Relaxed structures: Ti3AuAl2

Films of Ti3AuAl2 with (010) faces were cut to different thicknesses. Each has the bulk's composition, and bare surfaces. Indices refer to the conventional cell of the ordered crystal (Cmmm). On the tetragonal axes of the simpler crystal in which Al and Au aren't told apart, (010) is of the type {110}. The in-plane lattice was held at the bulk's, and all atoms relaxed.

Ti3AuAl2 (Cmmm), relaxed in r2SCAN+SOC:
{"group": "Cmmm", "cell": {"a": 3.911, "b": 11.809, "c": 4.168}, "sites": [["Al", "4j", 0, 0.1627, 0.5], ["Au", "2c", 0, 0.5, 0.5], ["Ti", "2a", 0, 0, 0], ["Ti", "4i", 0, 0.33, 0]]}

The (010) surface of Ti3AuAl2 (Cmmm), 5.9 Å film, relaxed in r2SCAN:
6
Lattice="4.1752 0 0 0 3.9109 0 0 0 16.986" pbc="T T F"
Ti 0 0 6.555
Al 2.088 1.955 6.582
Au 2.088 0 8.493
Ti 0 1.955 8.493
Ti 0 0 10.431
Al 2.088 1.955 10.404

The (010) surface of Ti3AuAl2 (Cmmm), 5.9 Å film, relaxed in PBEsol:
6
Lattice="4.1642 0 0 0 3.8823 0 0 0 16.986" pbc="T T F"
Ti 0 0 6.576
Al 2.082 1.941 6.589
Au 2.082 0 8.493
Ti 0 1.941 8.493
Ti 0 0 10.41
Al 2.082 1.941 10.397

The (010) surface of Ti3AuAl2 (Cmmm), 5.9 Å film, relaxed in r2SCAN+SOC:
6
Lattice="4.1687 0 0 0 3.9107 0 0 0 16.986" pbc="T T F"
Ti 0 0 6.557
Al 2.084 1.955 6.586
Au 2.084 0 8.493
Ti 0 1.955 8.493
Ti 0 0 10.429
Al 2.084 1.955 10.4

The (010) surface of Ti3AuAl2 (Cmmm), 11.7 Å film, relaxed in r2SCAN:
12
Lattice="4.1752 0 0 0 3.9109 0 0 0 22.8448" pbc="T T F"
Ti 0 0 6.511
Al 2.088 1.955 6.55
Au 2.088 0 8.476
Ti 0 1.955 8.461
Al 2.088 1.955 10.393
Ti 0 0 10.473
Ti 0 1.955 12.372
Al 2.088 0 12.452
Ti 0 0 14.384
Au 2.088 1.955 14.369
Al 2.088 0 16.294
Ti 0 1.955 16.333

The (010) surface of Ti3AuAl2 (Cmmm), 11.7 Å film, relaxed in PBEsol:
12
Lattice="4.1642 0 0 0 3.8823 0 0 0 22.8448" pbc="T T F"
Ti 0 0 6.563
Al 2.082 1.941 6.579
Au 2.082 0 8.501
Ti 0 1.941 8.488
Al 2.082 1.941 10.399
Ti 0 0 10.482
Al 2.082 0 12.446
Ti 0 1.941 12.363
Au 2.082 1.941 14.343
Ti 0 0 14.357
Al 2.082 0 16.265
Ti 0 1.941 16.282

The (010) surface of Ti3AuAl2 (Cmmm), 11.7 Å film, relaxed in r2SCAN+SOC:
12
Lattice="4.1687 0 0 0 3.9107 0 0 0 22.8448" pbc="T T F"
Ti 0 0 6.519
Al 2.084 1.955 6.558
Au 2.084 0 8.478
Ti 0 1.955 8.465
Al 2.084 1.955 10.392
Ti 0 0 10.474
Ti 0 1.955 12.371
Al 2.084 0 12.453
Ti 0 0 14.379
Au 2.084 1.955 14.367
Al 2.084 0 16.287
Ti 0 1.955 16.326

The (010) surface of Ti3AuAl2 (Cmmm), 17.6 Å film, relaxed in r2SCAN:
18
Lattice="4.1752 0 0 0 3.9109 0 0 0 28.7037" pbc="T T F"
Ti 0 0 6.489
Al 2.088 1.955 6.519
Au 2.088 0 8.445
Ti 0 1.955 8.437
Ti 0 0 10.436
Al 2.088 1.955 10.369
Ti 0 1.955 12.33
Al 2.088 0 12.428
Ti 0 0 14.352
Au 2.088 1.955 14.352
Al 2.088 0 16.276
Ti 0 1.955 16.374
Ti 0 0 18.267
Al 2.088 1.955 18.334
Au 2.088 0 20.259
Ti 0 1.955 20.266
Ti 0 0 22.215
Al 2.088 1.955 22.185

The (010) surface of Ti3AuAl2 (Cmmm), 17.6 Å film, relaxed in PBEsol:
18
Lattice="4.1642 0 0 0 3.8823 0 0 0 28.7037" pbc="T T F"
Ti 0 0 6.564
Al 2.082 1.941 6.574
Au 2.082 0 8.496
Ti 0 1.941 8.491
Al 2.082 1.941 10.401
Ti 0 0 10.473
Ti 0 1.941 12.35
Al 2.082 0 12.448
Ti 0 0 14.352
Au 2.082 1.941 14.352
Al 2.082 0 16.256
Ti 0 1.941 16.354
Ti 0 0 18.231
Al 2.082 1.941 18.303
Au 2.082 0 20.207
Ti 0 1.941 20.213
Ti 0 0 22.139
Al 2.082 1.941 22.13

The (010) surface of Ti3AuAl2 (Cmmm), 17.6 Å film, relaxed in r2SCAN+SOC:
18
Lattice="4.1687 0 0 0 3.9107 0 0 0 28.7037" pbc="T T F"
Ti 0 0 6.498
Al 2.084 1.955 6.529
Ti 0 1.955 8.444
Au 2.084 0 8.45
Ti 0 0 10.44
Al 2.084 1.955 10.371
Ti 0 1.955 12.334
Al 2.084 0 12.432
Ti 0 0 14.352
Au 2.084 1.955 14.352
Al 2.084 0 16.272
Ti 0 1.955 16.37
Ti 0 0 18.264
Al 2.084 1.955 18.333
Au 2.084 0 20.253
Ti 0 1.955 20.26
Ti 0 0 22.206
Al 2.084 1.955 22.175
